Trigonal Pt2Cd2SSe3 from first principles

This crystal was modelled from Sn2Ge2SSe3 (R3m; itself made from GeSe by substitution) by replacing Ge by Cd, then replacing Sn by Pt.

We optimised the atoms and lattice with plane-wave r2SCAN in our DFT code, keeping the symmetry. For comparison we relaxed it with PBEsol (our DFT code) and the machine-learned potential SevenNet-l3i5.

Computing times, on virtual CPUs of a shared AMD EPYC server
Method | k-points | One run
r2SCAN (our DFT code) | 11×11×11 | 4.8 min on 1 CPU
r2SCAN (VASP) | 11×11×11 | not given
PBEsol (our DFT code) | 11×11×11 | 2.5 min on 1 CPU
TASK (VASP) | 11×11×11 | not given
HSEsol (our DFT code) | 6×6×6 | 75 s on 6 CPUs
HSE06 (our DFT code) | 6×6×6 | 85 s on 6 CPUs
SevenNet-l3i5 | n/a | under 1 s on 1 CPU
One run is the wall time to compute the 8-atom cell from scratch, at fixed geometry with those k-points, plus any analysis of its bands, orbitals and charges, which differs between methods.

A machine-learned potential finds that this structure, once disturbed, distorts and gains at least 99 meV per atom. The formation energy's elemental references include the S8 molecule. The density of states is a broadened average over interpolated bands, and can be 20% or more from the value at the Fermi level itself.

Trigonal, R3m (No. 160, hexagonal axes), with a = 3.857 Å, c = 36.873 Å
S 3a (0, 0, 0.1145)
Cd 3a (0, 0, 0.4935), 3a (0, 0, 0.2516)
Se 3a (0, 0, 0.3772), 3a (0, 0, 0.8729), 3a (0, 0, 0.6358)
Pt 3a (0, 0, 0.0041), 3a (0, 0, 0.7504)

At 0 K, SevenNet-l3i5 finds it unstable, with imaginary vibration at the zone centre (down to 55i cm⁻¹).

Method | Formation energy (eV/atom) | Volume per atom (Å³) | Density of states at E_F (states/eV per atom)
r2SCAN | −0.320 | 19.80 | 0.34
PBEsol | −0.248 | 19.34 | 0.37
SevenNet-l3i5 | −0.247 | 20.50 | n/a

It has no band gap in r2SCAN, and the states at the Fermi level are mainly Pt d and Se p.